Relaxed structures: WHfMo2S8

In WHfMo2S8, every Hf atom was replaced by V, Sn or Pt. Each began in the structure of WHfMo2S8, and the atoms and the lattice relaxed within its symmetry.

WHfMo2S8 (P-6m2), relaxed in LDA (GPAW):
{"group": "P-6m2", "cell": {"a": 3.202, "c": 23.996}, "sites": [["Hf", "1e", "2/3", "1/3", 0], ["Mo", "2h", "1/3", "2/3", 0.2515], ["S", "2h", "1/3", "2/3", 0.068], ["S", "2h", "1/3", "2/3", 0.4362], ["S", "2i", "2/3", "1/3", 0.188], ["S", "2i", "2/3", "1/3", 0.3149], ["W", "1f", "2/3", "1/3", 0.5]]}

WHfMo2S8 (P-6m2), relaxed in r2SCAN+D3(BJ)-ATM (our DFT code):
{"group": "P-6m2", "cell": {"a": 3.259, "c": 24.9}, "sites": [["Hf", "1e", "2/3", "1/3", 0], ["Mo", "2h", "1/3", "2/3", 0.252], ["S", "2h", "1/3", "2/3", 0.0653], ["S", "2h", "1/3", "2/3", 0.4385], ["S", "2i", "2/3", "1/3", 0.1906], ["S", "2i", "2/3", "1/3", 0.3132], ["W", "1f", "2/3", "1/3", 0.5]]}

WHfMo2S8 (P-6m2), relaxed in vdW-DF-cx (SIESTA):
{"group": "P-6m2", "cell": {"a": 3.245, "c": 24.398}, "sites": [["Hf", "1e", "2/3", "1/3", 0], ["Mo", "2h", "1/3", "2/3", 0.252], ["S", "2h", "1/3", "2/3", 0.0674], ["S", "2h", "1/3", "2/3", 0.4362], ["S", "2i", "2/3", "1/3", 0.1885], ["S", "2i", "2/3", "1/3", 0.3155], ["W", "1f", "2/3", "1/3", 0.5]]}

WVMo2S8 (P-6m2), spin-polarized, relaxed in HSE06+D3(BJ) (our DFT code):
{"group": "P-6m2", "cell": {"a": 3.114, "c": 23.691}, "sites": [["Mo", "2h", "1/3", "2/3", 0.2487], ["S", "2h", "1/3", "2/3", 0.0621], ["S", "2h", "1/3", "2/3", 0.434], ["S", "2i", "2/3", "1/3", 0.1832], ["S", "2i", "2/3", "1/3", 0.3141], ["V", "1e", "2/3", "1/3", 0], ["W", "1f", "2/3", "1/3", 0.5]]}

WPtMo2S8 (P-6m2), relaxed in LDA (GPAW):
{"group": "P-6m2", "cell": {"a": 3.154, "c": 23.84}, "sites": [["Mo", "2h", "1/3", "2/3", 0.2478], ["Pt", "1e", "2/3", "1/3", 0], ["S", "2h", "1/3", "2/3", 0.0655], ["S", "2h", "1/3", "2/3", 0.435], ["S", "2i", "2/3", "1/3", 0.1832], ["S", "2i", "2/3", "1/3", 0.3124], ["W", "1f", "2/3", "1/3", 0.5]]}

WPtMo2S8 (P-6m2), relaxed in r2SCAN+D3(BJ)-ATM (our DFT code):
{"group": "P-6m2", "cell": {"a": 3.214, "c": 24.856}, "sites": [["Mo", "2h", "1/3", "2/3", 0.2496], ["Pt", "1e", "2/3", "1/3", 0], ["S", "2h", "1/3", "2/3", 0.0619], ["S", "2h", "1/3", "2/3", 0.4378], ["S", "2i", "2/3", "1/3", 0.1875], ["S", "2i", "2/3", "1/3", 0.3116], ["W", "1f", "2/3", "1/3", 0.5]]}

WPtMo2S8 (P-6m2), relaxed in HSE06+D3(BJ) (our DFT code):
{"group": "P-6m2", "cell": {"a": 3.154, "c": 23.722}, "sites": [["Mo", "2h", "1/3", "2/3", 0.2497], ["Pt", "1e", "2/3", "1/3", 0], ["S", "2h", "1/3", "2/3", 0.065], ["S", "2h", "1/3", "2/3", 0.4347], ["S", "2i", "2/3", "1/3", 0.1849], ["S", "2i", "2/3", "1/3", 0.3145], ["W", "1f", "2/3", "1/3", 0.5]]}

WPtMo2S8 (P-6m2), relaxed in vdW-DF-cx (SIESTA):
{"group": "P-6m2", "cell": {"a": 3.194, "c": 24.195}, "sites": [["Mo", "2h", "1/3", "2/3", 0.2483], ["Pt", "1e", "2/3", "1/3", 0], ["S", "2h", "1/3", "2/3", 0.066], ["S", "2h", "1/3", "2/3", 0.4349], ["S", "2i", "2/3", "1/3", 0.1835], ["S", "2i", "2/3", "1/3", 0.3131], ["W", "1f", "2/3", "1/3", 0.5]]}

WVMo2S8 (P-6m2), held on the lattice of WHfMo2S8, spin-polarized, relaxed in r2SCAN+D3(BJ) (our DFT code):
{"group": "P-6m2", "cell": {"a": 3.255, "c": 24.661}, "sites": [["Mo", "2h", "1/3", "2/3", 0.2484], ["S", "2h", "1/3", "2/3", 0.0592], ["S", "2h", "1/3", "2/3", 0.4378], ["S", "2i", "2/3", "1/3", 0.1864], ["S", "2i", "2/3", "1/3", 0.3104], ["V", "1e", "2/3", "1/3", 0], ["W", "1f", "2/3", "1/3", 0.5]]}

WVMo2S8 (P-6m2), held on the lattice of WHfMo2S8, spin-polarized, relaxed in rVV10 (our DFT code):
{"group": "P-6m2", "cell": {"a": 3.301, "c": 24.752}, "sites": [["Mo", "2h", "1/3", "2/3", 0.248], ["S", "2h", "1/3", "2/3", 0.0596], ["S", "2h", "1/3", "2/3", 0.4371], ["S", "2i", "2/3", "1/3", 0.1853], ["S", "2i", "2/3", "1/3", 0.3106], ["V", "1e", "2/3", "1/3", 0], ["W", "1f", "2/3", "1/3", 0.5]]}

WVMo2S8 (P-6m2), held on the lattice of WHfMo2S8, spin-polarized, relaxed in HSE06+D3(BJ) (our DFT code):
{"group": "P-6m2", "cell": {"a": 3.204, "c": 23.792}, "sites": [["Mo", "2h", "1/3", "2/3", 0.2487], ["S", "2h", "1/3", "2/3", 0.0609], ["S", "2h", "1/3", "2/3", 0.4355], ["S", "2i", "2/3", "1/3", 0.1847], ["S", "2i", "2/3", "1/3", 0.3127], ["V", "1e", "2/3", "1/3", 0], ["W", "1f", "2/3", "1/3", 0.5]]}
